Ti2Ni2Pd (C2/m)

This crystal was modelled from Ti2Pt3 (C2/m) by replacing Pt by Ni, then replacing 33.3% of the Ni by Pd in an ordered pattern.

How was it computed?
PBEsol: plane-wave DFT (our DFT code), gave the structure
HSE06: hybrid DFT (VASP), at the PBEsol geometry
PET-OMat-S: machine-learned potential, relaxed for itself

Computing times, on virtual CPUs of a shared AMD EPYC server
Method | k-points | One run
PBEsol (our DFT code) | 12×12×9 | 66 s on 1 CPU
r2SCAN (our DFT code) | 12×12×9 | 70 s on 1 CPU
HSE06 (VASP) | 10×10×8 | not given
PET-OMat-S | n/a | under 1 s on 1 CPU
One run is the wall time to compute the 5-atom cell from scratch, at fixed geometry with those k-points, plus any analysis of its bands, orbitals and charges, which differs between methods. HSE06 (VASP) takes its exact exchange from every second k-point along each axis.

The properties listed below are for a state with no moment on Ni. HSE06 tends to make a metal's bands too wide and its moments too large, so a GGA is often nearer to measurement. The density of states is a broadened average over interpolated bands, and can be 20% or more from the value at the Fermi level itself. A review of the runs doubts the density of states from r2SCAN (our DFT code), as this method may have relaxed the cell to another structure than the given one.

Where are the atoms?
Monoclinic, C2/m (No. 12), with a = 8.384 Å, b = 3.593 Å, c = 6.045 Å, β = 133.4°
Ti 4i (0.205, 0, 0.780)
Pd 2a (0, 0, 0)
Ni 4i (0.402, 0, 0.593)

What does the calculation predict?
Formation energy (eV/atom): PBEsol gives −0.436, PET-OMat-S gives −0.425
Volume per atom (Å³): PBEsol gives 13.22, PET-OMat-S gives 13.74
Bulk modulus (GPa): PBEsol gives 177, PET-OMat-S gives 157
Density of states within 0.4 eV of E_F (states/eV per atom): PBEsol gives 0.89, HSE06 gives 0.53
Shear modulus (GPa): PBEsol gives 41, PET-OMat-S gives 45
Debye temperature from elasticity (K): PBEsol gives 322, PET-OMat-S gives 338

It has no band gap in PBEsol, and the states at the Fermi level are mainly Ti d and Ni d. It has none in HSE06 either. r2SCAN-L in the program VASP has no result, as it relaxes the crystal to another structure. The hybrid HSE06 in our DFT code has no result, as it relaxes the crystal to another structure.

What is known of its stability?
At 0 K, PBEsol finds no imaginary vibration at the zone centre. Its PBEsol energy of mixing from Ti2Ni3 and Ti2Pd3 in the C2/m structure is +24 meV/atom.